Trigonal In3Ga3Al2As8 from first principles

This crystal was built from In3Ga3Al2Sb8 (R3m; itself made from InSb by substitution) by replacing Sb by As.

Method
Structure relaxed by r2SCAN in our DFT code. Also run on that structure: the hybrid HSE06 (our DFT code).

Computing times, on virtual CPUs of a shared AMD EPYC server
Method | k-points | One run
r2SCAN (our DFT code) | 7×7×7 | 2.9 min on 2 CPUs
TM (VASP) | 7×7×7 | not given
HSE06 (our DFT code) | 4×4×4 | 2.3 min on 6 CPUs
HISS+SOC (our DFT code) | 4×4×4 | 9.4 min on 16 CPUs
One run is the wall time to compute the 16-atom cell from scratch, at fixed geometry with those k-points, plus any analysis of its bands, orbitals and charges, which differs between methods.

For the thermal conductivity, force constants were fitted to randomly displaced supercells, with k-meshes of their own, for the phonons' Boltzmann equation with three-phonon, four-phonon and isotope scattering. The crystal is perfect, ordered and at its 0 K volume, and conduction and scattering by electrons are left out. With r2SCAN or PBEsol, half of about 90 measured crystals came within a fifth and nine in ten within a factor of 2, not counting the softest and most anharmonic, for which no value is given. Where a gap was too narrow for Born charges, long-range dipole forces are left out, which in tests changed a value by up to about 10%. A random alloy can conduct several times less than an ordered one, and tens of times less if its masses differ widely. A learned potential lacks long-range dipole forces, and is typically 10 to 25% from DFT.

Structure
The crystal is trigonal (R3m). Its primitive cell in POSCAR format:
In3Ga3Al2As8
1.0
4.124 0 0
-2.062 -3.5715 0
0 2.381 -27.0301
Al Ga In As
2 3 3 8
Direct
0.2513 0.5026 0.7539
0.7488 0.4976 0.2464
0.0023 0.0047 0.007
0.1219 0.2439 0.3658
0.3755 0.751 0.1264
0.6266 0.2532 0.8797
0.8755 0.7509 0.6264
0.4975 0.995 0.4924
0.9722 0.9444 0.9166
0.594 0.188 0.7819
0.2211 0.4423 0.6634
0.8431 0.6863 0.5294
0.4649 0.9298 0.3948
0.0915 0.1831 0.2746
0.7185 0.4369 0.1554
0.3452 0.6904 0.0356

Properties
Band gap (eV): r2SCAN gives 0.46, HSE06 gives 0.82
Formation energy (eV/atom): r2SCAN gives −0.447
Volume per atom (Å³): r2SCAN gives 24.88
Mean lattice thermal conductivity at 300 K (W/(m K)): r2SCAN gives 15.8

In r2SCAN the valence edge is mainly As p; the conduction edge is mainly Ga s and As s. Local-orbital LDA in the program SIESTA disagrees on the band gap, giving 0.00 eV. PBEsol in our DFT code disagrees on the band gap, giving 0.00 eV.

Stability
At 0 K, r2SCAN finds no imaginary vibration at the zone centre.